La2BiInO6 (P-6m2)

This crystal was derived from La2ScAlO6 (P-6m2; itself made from YScO3 by substitution) by replacing Sc by Y, then replacing Y by Bi, then replacing Al by In.

PBE: plane-wave DFT (VASP), gave the structure
HSE06@PBE: hybrid DFT (GPAW), at the PBE geometry
MACE-MPA-0: machine-learned potential, relaxed for itself

Computing times, on virtual CPUs of a shared server
Method | k-points | One run
PBE (VASP) | 9×9×3 | not given
TPSS (VASP) | 9×9×3 | not given
HSE06@PBE (GPAW) | 5×5×2 | 6.8 min on 6 CPUs
MACE-MPA-0 | n/a | under 1 s on 1 CPU
One run is the wall time to compute the 10-atom cell from scratch, at fixed geometry with those k-points, plus any analysis of its bands, orbitals and charges, which differs between methods.

A machine-learned potential finds that this structure, once disturbed, distorts and gains at least 11 meV per atom. The HSE06@PBE k-mesh misses a band edge, which was reached by a step of 0.20 eV along the PBE bands. Spin-orbit coupling is left out of the properties listed below, though the crystal holds Bi.

The crystal is hexagonal (P-6m2). Its primitive cell in fractional coordinates:
a, b, c = 3.924, 3.924, 12.825 Å; α, β, γ = 90°, 90°, 120°
O 0.6667 0.3333 0.3374
O 0.6667 0.3333 0.6626
O 0 0 0.5
O 0 0 0
O 0.3333 0.6667 0.1832
O 0.3333 0.6667 0.8168
In 0.6667 0.3333 0.5
Bi 0.3333 0.6667 0
La 0 0 0.2627
La 0 0 0.7373

La has 6 O at 2.46 to 2.48 Å; In has 5 O at 2.09 to 2.27 Å; Bi has 5 O at 2.27 to 2.35 Å.

Property | Method and value
Band gap (eV) | PBE gives 1.34, HSE06@PBE gives 2.10
Formation energy (eV/atom) | PBE gives −2.424
Volume per atom (Å³) | PBE gives 17.10, MACE-MPA-0 gives 17.09
Bulk modulus (GPa) | MACE-MPA-0 gives 111
Harmonic-mean electron mass (m_e) | PBE gives 0.703
Harmonic-mean hole mass (m_e) | PBE gives 1.16

In PBE the gap is indirect; the valence edge is mainly O p and Bi s; the conduction edge is mainly O p and In s.

At 0 K, MACE-MPA-0 finds it unstable, with imaginary vibration at the zone centre (down to 36i cm⁻¹).